Relaxed structures: Ba2TiPbO6

In Ba2TiPbO6 at 4 GPa, every Pb atom was replaced by Sn or Hf. Each began in the structure of Ba2TiPbO6, and the atoms and the lattice relaxed at 4 GPa within its symmetry.

Ba2TiSnO6 (P4/mmm), at 4 GPa, relaxed in PBEsol (VASP):
{"group": "P4/mmm", "cell": {"a": 4.036, "c": 8.037}, "sites": [["Ba", "2h", 0.5, 0.5, 0.2427], ["O", "2e", 0, 0.5, 0.5], ["O", "2f", 0, 0.5, 0], ["O", "2g", 0, 0, 0.2407], ["Sn", "1b", 0, 0, 0.5], ["Ti", "1a", 0, 0, 0]]}

Ba2TiHfO6 (P4/mmm), at 4 GPa, relaxed in PBEsol (VASP):
{"group": "P4/mmm", "cell": {"a": 4.056, "c": 8.047}, "sites": [["Ba", "2h", 0.5, 0.5, 0.2414], ["Hf", "1b", 0, 0, 0.5], ["O", "2e", 0, 0.5, 0.5], ["O", "2f", 0, 0.5, 0], ["O", "2g", 0, 0, 0.2405], ["Ti", "1a", 0, 0, 0]]}
